Relaxed structures: Ba2HoTaO6

The amount of F in Ba2HoTaO6 was varied, by putting it in place of one O atom (6-fold site) in cells of 40 and 10 atoms. In each cell the atoms and the lattice relaxed.

Ba2HoTaO6 (I4/m), spin-polarized, relaxed in r2SCAN (our DFT code):
{"group": "I4/m", "cell": {"a": 5.96, "c": 8.469}, "sites": [["Ba", "4d", 0, 0.5, 0.25], ["Ho", "2a", 0, 0, 0], ["O", "4e", 0, 0, 0.2642], ["O", "8h", 0.2115, 0.7403, 0.5], ["Ta", "2b", 0, 0, 0.5]]}

Ba2HoTaO6 (I4/m), spin-polarized, relaxed in OFR2 (VASP):
{"group": "I4/m", "cell": {"a": 5.92, "c": 8.448}, "sites": [["Ba", "4d", 0, 0.5, 0.25], ["Ho", "2a", 0, 0, 0], ["O", "4e", 0, 0, 0.2634], ["O", "8h", 0.203, 0.7305, 0.5], ["Ta", "2b", 0, 0, 0.5]]}

F substituting for O (6-fold site) in Ba2HoTaO6 (I4/m), 16.7% F, spin-polarized, relaxed in PBEsol (VASP):
10
Lattice="5.9783 0 0 0 5.9783 0 -2.9892 2.9892 4.3238" pbc="T T T"
Ta 2.989 2.989 0.156
O 2.989 2.989 2.048
F 0 5.978 2.228
Ba 0 2.989 2.413
Ba 2.989 5.978 2.413
O -1.397 4.581 4.18
O 1.397 4.581 4.18
O -1.397 7.375 4.18
O 1.397 7.375 4.18
Ho 2.989 2.989 4.288

F substituting for O (6-fold site) in Ba2HoTaO6 (I4/m), 16.7% F, spin-polarized, relaxed in r2SCAN (our DFT code):
10
Lattice="6.0011 0 0 0 6.0011 0 -3.0006 3.0006 4.3072" pbc="T T T"
Ta 3.001 3.001 0.141
O 3.001 3.001 2.05
F 0 6.001 2.222
Ba 0 3.001 2.275
Ba 3.001 6.001 2.275
Ho 3.001 3.001 4.242
O -1.411 4.59 4.236
O 1.411 4.59 4.236
O -1.411 7.412 4.236
O 1.411 7.412 4.236

F substituting for O (6-fold site) in Ba2HoTaO6 (I4/m), 16.7% F, spin-polarized, relaxed in OFR2 (VASP):
10
Lattice="5.9814 0 0 0 5.9814 0 -2.9907 2.9907 4.3059" pbc="T T T"
Ta 2.991 2.991 0.151
O 2.991 2.991 2.048
F 0 5.981 2.219
Ba 0 2.991 2.363
Ba 2.991 5.981 2.363
O -1.404 4.578 4.183
O 1.404 4.578 4.183
O -1.404 7.385 4.183
O 1.404 7.385 4.183
Ho 2.991 2.991 4.265
